Relaxed structures: Y3Ir2Ga9

One point defect at a time was put into Y3Ir2Ga9: Ir vacancy; Y-on-Ir antisite; O interstitial. The perfect cell has 28 atoms. Its lattice was held, and the atoms relaxed.

A neutral Ir vacancy in Y3Ir2Ga9 (C2/m), 28-atom cell, relaxed in r2SCAN:
27
Lattice="-2.1183 -4.7135 -6.1761 -2.1183 4.7135 -6.1761 8.4697 0 0.0012" pbc="T T T"
Ga 2.124 -1.359 -10.541
Ga 2.107 1.211 -10.49
Ga -2.106 1.272 -10.385
Ga -2.133 -1.25 -10.34
Y 0.034 -0.013 -8.607
Y 4.214 0.086 -8.542
Ga -2.137 -2.061 -7.806
Ga 2.137 -2.063 -7.85
Ga -2.091 2.062 -7.809
Ga 2.092 2.073 -7.831
Y -2.031 -4.673 -6.17
Y 2.03 -4.673 -6.182
Ir -0.001 -1.784 -6.176
Ir 4.234 -1.693 -6.175
Ga -2.076 -0.005 -6.172
Ga 2.074 -0.005 -6.179
Ir -0.001 1.836 -6.176
Ga 2.135 -2.061 -4.546
Ga 6.331 -2.063 -4.501
Ga 2.089 2.062 -4.542
Ga 6.375 2.073 -4.519
Y 4.254 0.086 -3.809
Y -0.036 -0.013 -3.745
Ga 2.131 -1.25 -2.012
Ga 2.104 1.272 -1.967
Ga 6.361 1.211 -1.861
Ga 6.344 -1.359 -1.81

A neutral Ir vacancy in Y3Ir2Ga9 (C2/m), 28-atom cell, relaxed in PBEsol:
27
Lattice="-2.1099 -4.6754 -6.134 -2.1099 4.6754 -6.134 8.4359 0 0.0012" pbc="T T T"
Ga 2.1 1.199 -10.416
Ga -2.124 -1.24 -10.295
Ga -2.099 1.274 -10.321
Y 0.033 -0.021 -8.574
Y 4.202 0.082 -8.504
Ga 4.208 3.322 -7.886
Ga -2.131 -2.039 -7.765
Ga 2.132 -2.039 -7.816
Ga -2.083 2.042 -7.757
Ga 2.084 2.051 -7.79
Y -2.022 -4.623 -6.126
Y 2.021 -4.623 -6.141
Ir -0.001 -1.726 -6.134
Ir 4.217 -1.672 -6.133
Ga -2.088 -0.002 -6.127
Ga 2.086 -0.002 -6.141
Ir -0.001 1.75 -6.134
Ga 2.129 -2.039 -4.502
Ga 2.082 2.042 -4.51
Ga 6.35 2.051 -4.476
Ga 6.302 -2.039 -4.45
Ga 4.227 3.322 -4.381
Y 4.232 0.082 -3.762
Y -0.035 -0.021 -3.693
Ga 2.122 -1.24 -1.973
Ga 6.334 1.199 -1.85
Ga 2.098 1.274 -1.946

A neutral Y-on-Ir antisite in Y3Ir2Ga9 (C2/m), 28-atom cell, relaxed in r2SCAN:
28
Lattice="-2.1183 -4.7135 -6.1761 -2.1183 4.7135 -6.1761 8.4697 0 0.0012" pbc="T T T"
Ga 2.095 1.295 -10.503
Ga -2.094 -1.235 -10.357
Ga 2.084 -1.245 -10.371
Ga -2.094 1.245 -10.439
Y 4.239 -0.058 -8.738
Y 0.01 0.031 -8.631
Ga 2.078 2.096 -7.965
Ga -2.075 2.061 -7.949
Ga -2.117 -2.053 -7.793
Ga 2.116 -2.078 -7.805
Ir -0.001 -1.824 -6.176
Ir 4.234 -1.571 -6.175
Ga -1.861 -0.04 -6.174
Ga 1.859 -0.04 -6.177
Y 4.234 1.488 -6.175
Ir -0.001 1.894 -6.176
Y -2.096 4.701 -6.173
Y 2.094 4.701 -6.178
Ga 2.116 -2.053 -4.559
Ga 6.352 -2.078 -4.545
Ga 2.073 2.061 -4.403
Ga 6.39 2.096 -4.385
Y -0.012 0.031 -3.72
Y 4.229 -0.058 -3.612
Ga 2.092 -1.235 -1.994
Ga 6.384 -1.245 -1.979
Ga 2.092 1.245 -1.912
Ga 6.373 1.295 -1.847

A neutral Y-on-Ir antisite in Y3Ir2Ga9 (C2/m), 28-atom cell, relaxed in PBEsol:
28
Lattice="-2.1099 -4.6754 -6.134 -2.1099 4.6754 -6.134 8.4359 0 0.0012" pbc="T T T"
Ga -2.087 1.239 -10.371
Ga 2.087 1.275 -10.441
Ga -2.088 -1.224 -10.292
Ga 2.077 -1.238 -10.297
Y 4.223 -0.049 -8.68
Y 0.009 0.028 -8.58
Ga -2.068 2.042 -7.887
Ga 2.072 2.076 -7.909
Ga 2.111 -2.062 -7.761
Ga -2.113 -2.036 -7.75
Ir -0.001 -1.783 -6.134
Ir 4.217 -1.557 -6.133
Ga -1.875 -0.034 -6.128
Ga 1.873 -0.034 -6.139
Y 4.217 1.479 -6.133
Ir -0.001 1.85 -6.134
Y -2.084 4.664 -6.131
Y 2.082 4.664 -6.136
Ga 6.323 -2.062 -4.505
Ga 2.111 -2.036 -4.517
Ga 2.066 2.042 -4.38
Ga 6.362 2.076 -4.357
Y -0.011 0.028 -3.687
Y 4.211 -0.049 -3.586
Ga 2.086 -1.224 -1.975
Ga 6.357 -1.238 -1.969
Ga 2.085 1.239 -1.897
Ga 6.347 1.275 -1.825

A neutral O interstitial in Y3Ir2Ga9 (C2/m), 28-atom cell, relaxed in r2SCAN:
29
Lattice="-2.1183 -4.7135 -6.1761 -2.1183 4.7135 -6.1761 8.4697 0 0.0012" pbc="T T T"
Ga -2.045 -1.219 -10.559
Ga 1.968 -1.236 -10.493
O 4.391 -1.024 -10.537
Ga 2.085 1.371 -10.506
Y -0.043 0.096 -8.752
Y 4.236 0.164 -8.722
Ga -2.125 -2.031 -8.034
Ga 2.131 -2.003 -7.969
Ga 2.092 2.117 -7.857
Ga -2.106 2.135 -7.794
Ga -2.109 -0.08 -6.352
Ir 0.03 -1.599 -6.296
Ir 4.237 -1.635 -6.303
Ga 2.134 0.004 -6.262
Y 2.124 -4.635 -6.219
Y 6.302 -4.547 -6.223
Ir 0.026 1.654 -6.176
Ir 4.217 1.731 -6.151
Ga 6.33 1.798 -4.66
Ga 2.129 -1.987 -4.582
Ga 6.348 -2.004 -4.567
Ga 2.101 1.995 -4.581
Ga 0.038 -3.307 -4.355
Y 0.013 -0.023 -3.699
Y 4.206 -0.021 -3.706
Ga 2.12 1.323 -1.958
Ga 6.336 1.297 -2.002
Ga 6.344 -1.251 -1.909
Ga 2.107 -1.224 -1.862

A neutral O interstitial in Y3Ir2Ga9 (C2/m), 28-atom cell, relaxed in PBEsol:
29
Lattice="-2.1099 -4.6754 -6.134 -2.1099 4.6754 -6.134 8.4359 0 0.0012" pbc="T T T"
Ga -2.033 -1.213 -10.495
O 4.26 -1.014 -10.463
Ga 2.018 -1.22 -10.433
Ga 2.08 1.37 -10.439
Y -0.022 0.092 -8.705
Y 4.225 0.177 -8.665
Ga -2.125 -2.012 -7.998
Ga 2.121 -1.982 -7.915
Ga -2.092 2.123 -7.756
Ga 2.085 2.099 -7.803
Ir 4.215 -1.602 -6.261
Ga -2.106 -0.068 -6.332
Y 2.121 -4.603 -6.173
Y 6.299 -4.496 -6.189
Ir 0.017 -1.578 -6.25
Ga 2.118 0.007 -6.214
Ir 0.02 1.63 -6.135
Ir 4.197 1.681 -6.107
Ga 6.319 1.75 -4.604
Ga 2.113 -1.974 -4.545
Ga 6.324 -1.971 -4.536
Ga 2.106 1.986 -4.535
Ga 0.028 -3.293 -4.321
Y 0.021 -0.029 -3.663
Y 4.189 -0.03 -3.669
Ga 6.31 1.28 -1.976
Ga 2.104 -1.212 -1.855
Ga 6.325 -1.241 -1.882
Ga 2.115 1.316 -1.949
